Relaxed structures: HfZrS4

In HfZrS4, one S atom in 24 (site 3 of 4) was replaced by P or I. All runs used one cell of 36 atoms, in which the atoms and the lattice relaxed.

P substituting for S (site 3 of 4) in HfZrS4 (P-3m1), 1 in 24, spin-polarized, relaxed in PBE+D3(BJ) (VASP):
{"group": "P31m", "cell": {"a": 6.258, "c": 22.72}, "sites": [["Hf", "3c", 0, 0.6667, 0.2506], ["Hf", "3c", 0, 0.6667, 0.9984], ["P", "1a", 0, 0, 0.6816], ["S", "1a", 0, 0, 0.1869], ["S", "1a", 0, 0, 0.4375], ["S", "1a", 0, 0, 0.9348], ["S", "2b", "1/3", "2/3", 0.1869], ["S", "2b", "1/3", "2/3", 0.4377], ["S", "2b", "1/3", "2/3", 0.6839], ["S", "2b", "1/3", "2/3", 0.9348], ["S", "3c", 0, 0.3309, 0.5672], ["S", "3c", 0, 0.3333, 0.8139], ["S", "3c", 0, 0.3334, 0.3143], ["S", "3c", 0, 0.3334, 0.0621], ["Zr", "3c", 0, 0.6665, 0.5024], ["Zr", "3c", 0, 0.6687, 0.7486]]}

I substituting for S (site 3 of 4) in HfZrS4 (P-3m1), 1 in 24, spin-polarized, relaxed in PBE+D3(BJ) (VASP):
{"group": "P31m", "cell": {"a": 6.268, "c": 23.376}, "sites": [["Hf", "3c", 0, 0.6666, 0.0027], ["Hf", "3c", 0, 0.6667, 0.2483], ["I", "1a", 0, 0, 0.6739], ["S", "1a", 0, 0, 0.1865], ["S", "1a", 0, 0, 0.4308], ["S", "1a", 0, 0, 0.9408], ["S", "2b", "1/3", "2/3", 0.1865], ["S", "2b", "1/3", "2/3", 0.4308], ["S", "2b", "1/3", "2/3", 0.6933], ["S", "2b", "1/3", "2/3", 0.9407], ["S", "3c", 0, 0.3232, 0.8203], ["S", "3c", 0, 0.3333, 0.3101], ["S", "3c", 0, 0.3333, 0.0644], ["S", "3c", 0, 0.3352, 0.557], ["Zr", "3c", 0, 0.6472, 0.7588], ["Zr", "3c", 0, 0.6669, 0.4935]]}
